Crystal record: Au4In4Sn3Sb (Pm)

This crystal was derived from AuInSn (Amm2; itself made from AuIn2 by substitution) by replacing 25% of the Sn by Sb in an ordered pattern.

VASP relaxed the cell in r2SCAN, with PBE PAW potentials (In_d, Sn_d, Sb, Au), a 450 eV cutoff, Gaussian smearing of 0.1 eV. A copy was also relaxed with the machine-learned potential MACE-MPA-0.

Computing times, on virtual CPUs of a shared AMD EPYC server
Method | k-points | One run
r2SCAN (VASP) | 7×4×4 | not given
r2SCAN (GPAW) | 7×4×4 | 9.8 min on 8 CPUs
SCAN (VASP) | 7×4×4 | not given
MACE-MPA-0 | n/a | under 1 s on 1 CPU
One run is the wall time to compute the 12-atom cell from scratch, at fixed geometry with those k-points, plus any analysis of its bands, orbitals and charges, which differs between methods.

The density of states is a broadened average over interpolated bands, and can be 20% or more from the value at the Fermi level itself.

Property | r2SCAN | MACE-MPA-0
Formation energy (eV/atom) | −0.163 | −0.179
Volume per atom (Å³) | 24.66 | 25.68
Bulk modulus (GPa) | n/a | 61
Density of states within 0.4 eV of E_F (states/eV per atom) | 0.35 | n/a

It has no band gap in r2SCAN.

At 0 K, MACE-MPA-0 finds no imaginary vibration in a supercell of 24 atoms. Its r2SCAN energy of mixing from AuInSn and AuInSb in the Amm2 structure is +3 meV/atom.

The crystal is monoclinic (Pm). Its primitive cell in extended XYZ format, in Å:
12
Lattice="0 4.7798 0 6.6226 0 4.6415 6.6543 0 -4.6864" pbc="T T T"
In 4.973 0 -0.013
In 1.67 0 -0.006
In 4.944 2.39 2.297
In 4.974 2.39 -2.331
Sb 8.296 2.39 2.342
Sn 11.663 0 -0.05
Sn 8.248 0 -0.063
Sn 8.333 2.39 -2.357
Au 3.333 0 2.299
Au 6.638 2.39 -4.644
Au 3.374 0 -2.355
Au 6.592 2.39 -0.029